Relaxed structures: SrLaAgS2Te

One point defect at a time was put into SrLaAgS2Te: Te-on-S antisite; S interstitial. The perfect cell has 36 atoms. Its lattice was held, and the atoms relaxed.

SrLaAgS2Te (Cmcm), relaxed in HSE06:
{"group": "Cmcm", "cell": {"a": 4.209, "b": 14.447, "c": 11.623}, "sites": [["Ag", "4c", 0, 0.4915, 0.25], ["La", "4a", 0, 0, 0], ["S", "8f", 0, 0.3789, 0.0827], ["Sr", "4c", 0, 0.2075, 0.75], ["Te", "4c", 0, 0.1149, 0.25]]}

A neutral Te-on-S antisite in SrLaAgS2Te (Cmcm), 36-atom cell, relaxed in HSE06:
36
Lattice="6.3129 7.2237 0 -6.3129 7.2237 0 0 0 11.6233" pbc="T T T"
La 2.104 7.256 0.02
Te -4.209 5.056 0.743
S 0.028 5.499 0.978
S 4.181 5.499 0.978
Ag -4.209 6.907 2.816
Te 0.082 1.607 2.881
Sr 2.104 4.275 2.898
Ag -0.029 7.108 2.93
Ag 4.238 7.108 2.93
Te -2.186 8.831 2.881
Te 2.104 8.854 2.956
Sr -2.024 4.121 3.085
Sr -0.08 11.345 3.085
S -4.209 5.464 4.904
S 0.011 5.483 4.886
S 4.197 5.483 4.886
La 0.007 0.026 5.81
La -2.111 7.249 5.81
La 2.104 7.25 5.833
S -4.209 9.002 6.765
S -0.006 9.022 6.75
S 4.215 9.022 6.75
Sr 0.008 3.03 8.702
Te -2.077 5.61 8.684
Te 2.104 5.597 8.744
Ag -4.209 7.36 8.711
Ag 0.02 7.401 8.697
Ag 4.189 7.401 8.697
Sr -2.113 10.254 8.702
Sr 2.104 10.304 8.73
Te -0.028 12.834 8.684
S 0.017 9.022 10.64
S 4.192 9.022 10.64
S -4.209 8.978 10.656
La -2.033 7.276 11.585
La 6.242 7.276 11.585

A neutral Te-on-S antisite in SrLaAgS2Te (Cmcm), 36-atom cell, relaxed in PBEsol:
36
Lattice="6.2415 7.1123 0 -6.2415 7.1123 0 0 0 11.4005" pbc="T T T"
La 2.081 7.135 0.015
Te -4.161 4.927 0.696
S 0.021 5.37 0.958
S 4.14 5.37 0.958
Te 0.092 1.558 2.818
Ag -4.161 6.748 2.762
Te -2.172 8.67 2.818
Sr 2.081 4.204 2.863
Ag -0.029 6.965 2.875
Ag 4.19 6.965 2.875
Te 2.081 8.705 2.877
Sr -1.994 4.045 3.028
Sr -0.086 11.157 3.028
S -4.161 5.342 4.824
S 0.016 5.375 4.812
S 4.145 5.375 4.812
La 0.007 0.031 5.694
La -2.087 7.143 5.694
La 2.081 7.156 5.72
S -4.161 8.901 6.622
S -0.009 8.927 6.61
S 4.17 8.927 6.61
Sr 0.009 2.991 8.543
Te -2.05 5.542 8.515
Ag -4.161 7.284 8.537
Ag 0.018 7.332 8.532
Ag 4.143 7.332 8.532
Sr -2.089 10.103 8.543
Te -0.03 12.655 8.515
Te 2.081 5.534 8.566
Sr 2.081 10.158 8.566
S -4.161 8.867 10.463
S 0.02 8.918 10.454
S 4.141 8.918 10.454
La -2.014 7.151 11.36
La 6.175 7.151 11.36

A neutral Te-on-S antisite in SrLaAgS2Te (Cmcm), 36-atom cell, relaxed in r2SCAN:
36
Lattice="6.3259 7.2118 0 -6.3259 7.2118 0 0 0 11.6169" pbc="T T T"
La 2.109 7.237 0.018
Te -4.217 5.032 0.738
S 0.025 5.466 0.976
S 4.192 5.466 0.976
Ag -4.217 6.874 2.813
Te 0.079 1.587 2.878
Sr 2.109 4.25 2.902
Ag -0.031 7.068 2.929
Ag 4.248 7.068 2.929
Te -2.187 8.799 2.878
Te 2.109 8.816 2.949
Sr -2.03 4.1 3.092
Sr -0.079 11.312 3.092
S -4.217 5.439 4.906
S 0.013 5.455 4.892
S 4.205 5.455 4.892
La 0.006 0.03 5.806
La -2.115 7.242 5.806
La 2.109 7.24 5.83
S -0.006 9.032 6.74
S 4.223 9.032 6.74
S -4.217 9.01 6.754
Sr 0.008 3.04 8.698
Te -2.08 5.62 8.677
Te 2.109 5.606 8.736
Ag -4.217 7.373 8.702
Ag 0.02 7.414 8.689
Ag 4.197 7.414 8.689
Sr -2.116 10.251 8.698
Sr 2.109 10.302 8.726
Te -0.028 12.832 8.677
S 0.018 9.024 10.638
S 4.199 9.024 10.638
S -4.217 8.982 10.652
La -2.038 7.262 11.578
La 6.255 7.262 11.578

A neutral S interstitial in SrLaAgS2Te (Cmcm), 36-atom cell, relaxed in HSE06:
37
Lattice="6.3129 7.2237 0 -6.3129 7.2237 0 0 0 11.6233" pbc="T T T"
La 6.22 7.273 0.038
La -2.179 7.396 0.04
La 2.067 7.511 0.096
S 4.139 5.553 0.916
S -0.105 5.669 0.883
S -4.269 5.579 0.978
Sr 1.95 3.709 1.598
Sr -2.214 4.281 2.772
Ag -0.138 7.339 2.804
Te -0.186 1.626 2.929
Ag -4.296 7.188 2.936
Ag 4.062 6.943 3.011
Sr -0.059 11.5 3.018
Te 2.094 8.913 3.098
Te -2.226 9.015 3.05
S 0.275 5.27 4.201
S -4.211 5.542 4.863
S 4.323 5.471 5.038
La -0.048 0.073 5.861
La 2.04 6.976 5.899
La -2.163 7.28 5.88
S -0.263 5.179 6.213
S 4.098 8.941 6.784
S 0 8.961 6.777
S -4.206 9.073 6.832
Sr -0.073 3.131 8.617
Sr 2.07 10.262 8.604
Sr -2.093 10.366 8.627
Ag -0.034 7.429 8.809
Ag 4.188 7.414 8.785
Ag -4.258 7.519 8.79
Te 0.014 12.892 8.773
Te -2.201 5.691 8.908
Te 2.085 5.647 9.026
S -0.073 9.149 10.684
S 4.187 9.121 10.684
S -4.309 9.172 10.776

A neutral S interstitial in SrLaAgS2Te (Cmcm), 36-atom cell, relaxed in PBEsol:
37
Lattice="6.2415 7.1123 0 -6.2415 7.1123 0 0 0 11.4005" pbc="T T T"
La -2.157 7.34 0.05
La -0.086 0.1 0.052
La 2.044 7.417 0.108
S -0.112 5.587 0.848
S -4.219 5.491 0.925
S 4.105 5.457 0.871
Sr 1.927 3.69 1.639
Sr -2.19 4.221 2.688
Ag -0.135 7.211 2.754
Te -0.191 1.594 2.927
Ag 4.028 6.796 2.949
Ag -4.253 7.052 2.872
Sr -0.05 11.308 2.89
Te -2.209 8.872 3.024
Te 2.086 8.753 3.088
S 0.269 5.162 4.1
S -4.169 5.4 4.752
S 4.257 5.31 4.93
La 2.01 6.833 5.795
La -2.134 7.133 5.76
La 6.195 7.131 5.761
S -0.286 5.048 6.132
S 0 8.833 6.623
S 4.049 8.792 6.634
S -4.166 8.938 6.664
Sr -0.068 3.05 8.447
Sr 2.05 10.107 8.418
Sr -2.074 10.221 8.421
Ag 4.135 7.317 8.629
Ag -4.191 7.434 8.62
Ag -0.032 7.364 8.646
Te 0.024 12.708 8.648
Te -2.158 5.611 8.75
Te 2.046 5.572 8.879
S 4.136 9.032 10.478
S -0.065 9.068 10.482
S -4.259 9.088 10.555

A neutral S interstitial in SrLaAgS2Te (Cmcm), 36-atom cell, relaxed in r2SCAN:
37
Lattice="6.3259 7.2118 0 -6.3259 7.2118 0 0 0 11.6169" pbc="T T T"
La 6.235 7.272 0.04
La -2.188 7.399 0.042
La 2.07 7.502 0.095
S 4.153 5.531 0.914
S -0.112 5.647 0.865
S -4.279 5.557 0.971
Sr 1.952 3.717 1.646
Sr -2.216 4.26 2.763
Ag -0.144 7.308 2.791
Te -0.186 1.603 2.943
Ag -4.304 7.154 2.936
Ag 4.065 6.912 3.012
Sr -0.059 11.471 2.998
Te 2.093 8.884 3.098
Te -2.231 8.986 3.054
S 0.288 5.25 4.18
S -4.218 5.505 4.861
S 4.326 5.436 5.037
La -0.045 0.062 5.864
La 2.046 6.963 5.895
La -2.164 7.254 5.875
S -0.263 5.139 6.2
S 4.109 8.938 6.778
S -0.004 8.959 6.768
S -4.216 9.067 6.821
Sr -0.07 3.132 8.618
Sr 2.074 10.258 8.597
Sr -2.1 10.36 8.614
Ag -0.034 7.437 8.804
Ag 4.201 7.426 8.786
Ag -4.266 7.528 8.79
Te 0.014 12.885 8.778
Te -2.205 5.696 8.902
Te 2.092 5.658 9.016
S 4.194 9.131 10.685
S -0.073 9.156 10.679
S -4.319 9.185 10.772
